Relaxed structures: MnFeNi

One point defect at a time was put into MnFeNi: Fe vacancy; Mn-on-Fe antisite; Ni vacancy. The perfect cell has 27 atoms. Its lattice was held, and the atoms relaxed.

A neutral Fe vacancy in MnFeNi (P3m1), 27-atom cell, spin-polarized, relaxed in PBEsol (VASP):
{"group": "R3m", "cell": {"a": 7.284, "c": 17.935}, "sites": [["Fe", "3a", 0, 0, 0.4424], ["Fe", "3a", 0, 0, 0.773], ["Fe", "18c", 0.0051, 0.3354, 0.4416], ["Mn", "9b", 0.2195, 0.1098, 0.0056], ["Mn", "9b", 0.2204, 0.4409, 0.3348], ["Mn", "9b", 0.2208, 0.1104, 0.3366], ["Ni", "9b", 0.1098, 0.5549, 0.2233], ["Ni", "9b", 0.1099, 0.555, 0.5558], ["Ni", "9b", 0.1103, 0.2206, 0.2197]]}

A neutral Mn-on-Fe antisite in MnFeNi (P3m1), 27-atom cell, spin-polarized, relaxed in PBEsol (VASP):
{"group": "R3m", "cell": {"a": 7.284, "c": 17.935}, "sites": [["Fe", "3a", 0, 0, 0.4412], ["Fe", "3a", 0, 0, 0.7744], ["Fe", "18c", 0.0001, 0.3338, 0.7746], ["Mn", "3a", 0, 0, 0.1078], ["Mn", "9b", 0.2217, 0.1109, 0.0027], ["Mn", "9b", 0.2219, 0.111, 0.6702], ["Mn", "9b", 0.2221, 0.4442, 0.0034], ["Ni", "9b", 0.111, 0.222, 0.5555], ["Ni", "9b", 0.111, 0.5555, 0.8891], ["Ni", "9b", 0.1111, 0.2221, 0.8888]]}

A neutral Ni vacancy in MnFeNi (P3m1), 27-atom cell, spin-polarized, relaxed in PBEsol (VASP) (doubtful):
{"group": "R3m", "cell": {"a": 7.284, "c": 17.935}, "sites": [["Fe", "9b", 0.221, 0.442, 0.2191], ["Fe", "9b", 0.2214, 0.1107, 0.8864], ["Fe", "9b", 0.2217, 0.4434, 0.8862], ["Mn", "9b", 0.109, 0.5545, 0.4466], ["Mn", "9b", 0.1096, 0.5548, 0.1145], ["Mn", "9b", 0.1106, 0.2212, 0.1137], ["Ni", "3a", 0, 0, 0.3335], ["Ni", "3a", 0, 0, 0.6664], ["Ni", "18c", 0.0002, 0.3291, 0.0001]]}
